Relaxed structures: LaNiIn

In LaNiIn, every In atom was replaced by Al, Cd or Sn. Each began in the structure of LaNiIn, and the atoms and the lattice relaxed within its symmetry.

LaNiIn (P-62m), relaxed in r2SCAN (VASP):
{"group": "P-62m", "cell": {"a": 7.531, "c": 4.092}, "sites": [["In", "3g", 0, 0.7601, 0.5], ["La", "3f", 0, 0.4171, 0], ["Ni", "1a", 0, 0, 0], ["Ni", "2d", "1/3", "2/3", 0.5]]}

LaNiIn (P-62m), relaxed in PBEsol (VASP):
{"group": "P-62m", "cell": {"a": 7.426, "c": 4.055}, "sites": [["In", "3g", 0, 0.7579, 0.5], ["La", "3f", 0, 0.4163, 0], ["Ni", "1a", 0, 0, 0], ["Ni", "2d", "1/3", "2/3", 0.5]]}

LaNiIn (P-62m), relaxed in vdW-DF2 (VASP):
{"group": "P-62m", "cell": {"a": 7.887, "c": 4.148}, "sites": [["In", "3g", 0, 0.7557, 0.5], ["La", "3f", 0, 0.414, 0], ["Ni", "1a", 0, 0, 0], ["Ni", "2d", "1/3", "2/3", 0.5]]}

LaNiAl (P-62m), relaxed in r2SCAN (VASP):
{"group": "P-62m", "cell": {"a": 7.117, "c": 4.109}, "sites": [["Al", "3g", 0, 0.7787, 0.5], ["La", "3f", 0, 0.4227, 0], ["Ni", "1a", 0, 0, 0], ["Ni", "2d", "1/3", "2/3", 0.5]]}

LaNiAl (P-62m), relaxed in PBEsol (VASP):
{"group": "P-62m", "cell": {"a": 7.005, "c": 4.097}, "sites": [["Al", "3g", 0, 0.774, 0.5], ["La", "3f", 0, 0.422, 0], ["Ni", "1a", 0, 0, 0], ["Ni", "2d", "1/3", "2/3", 0.5]]}

LaNiAl (P-62m), relaxed in vdW-DF2 (VASP):
{"group": "P-62m", "cell": {"a": 7.422, "c": 4.146}, "sites": [["Al", "3g", 0, 0.781, 0.5], ["La", "3f", 0, 0.42, 0], ["Ni", "1a", 0, 0, 0], ["Ni", "2d", "1/3", "2/3", 0.5]]}

LaNiCd (P-62m), relaxed in PBEsol (VASP):
{"group": "P-62m", "cell": {"a": 7.437, "c": 3.984}, "sites": [["Cd", "3g", 0, 0.7594, 0.5], ["La", "3f", 0, 0.4132, 0], ["Ni", "1a", 0, 0, 0], ["Ni", "2d", "1/3", "2/3", 0.5]]}

LaNiCd (P-62m), relaxed in vdW-DF2 (VASP):
{"group": "P-62m", "cell": {"a": 7.851, "c": 4.143}, "sites": [["Cd", "3g", 0, 0.7561, 0.5], ["La", "3f", 0, 0.4106, 0], ["Ni", "1a", 0, 0, 0], ["Ni", "2d", "1/3", "2/3", 0.5]]}

LaNiSn (P-62m), relaxed in PBEsol (VASP):
{"group": "P-62m", "cell": {"a": 7.376, "c": 4.077}, "sites": [["La", "3f", 0, 0.4172, 0], ["Ni", "1a", 0, 0, 0], ["Ni", "2d", "1/3", "2/3", 0.5], ["Sn", "3g", 0, 0.7547, 0.5]]}

LaNiSn (P-62m), relaxed in vdW-DF2 (VASP):
{"group": "P-62m", "cell": {"a": 7.795, "c": 4.21}, "sites": [["La", "3f", 0, 0.4134, 0], ["Ni", "1a", 0, 0, 0], ["Ni", "2d", "1/3", "2/3", 0.5], ["Sn", "3g", 0, 0.753, 0.5]]}

LaNiCd (P-62m), held on the lattice of LaNiIn, relaxed in r2SCAN (VASP):
{"group": "P-62m", "cell": {"a": 7.532, "c": 4.092}, "sites": [["Cd", "3g", 0, 0.7615, 0.5], ["La", "3f", 0, 0.4136, 0], ["Ni", "1a", 0, 0, 0], ["Ni", "2d", "1/3", "2/3", 0.5]]}

LaNiCd (P-62m), held on the lattice of LaNiIn, relaxed in PBEsol (VASP):
{"group": "P-62m", "cell": {"a": 7.426, "c": 4.055}, "sites": [["Cd", "3g", 0, 0.7597, 0.5], ["La", "3f", 0, 0.4131, 0], ["Ni", "1a", 0, 0, 0], ["Ni", "2d", "1/3", "2/3", 0.5]]}

LaNiCd (P-62m), held on the lattice of LaNiIn, relaxed in vdW-DF2 (VASP):
{"group": "P-62m", "cell": {"a": 7.883, "c": 4.152}, "sites": [["Cd", "3g", 0, 0.7562, 0.5], ["La", "3f", 0, 0.4107, 0], ["Ni", "1a", 0, 0, 0], ["Ni", "2d", "1/3", "2/3", 0.5]]}
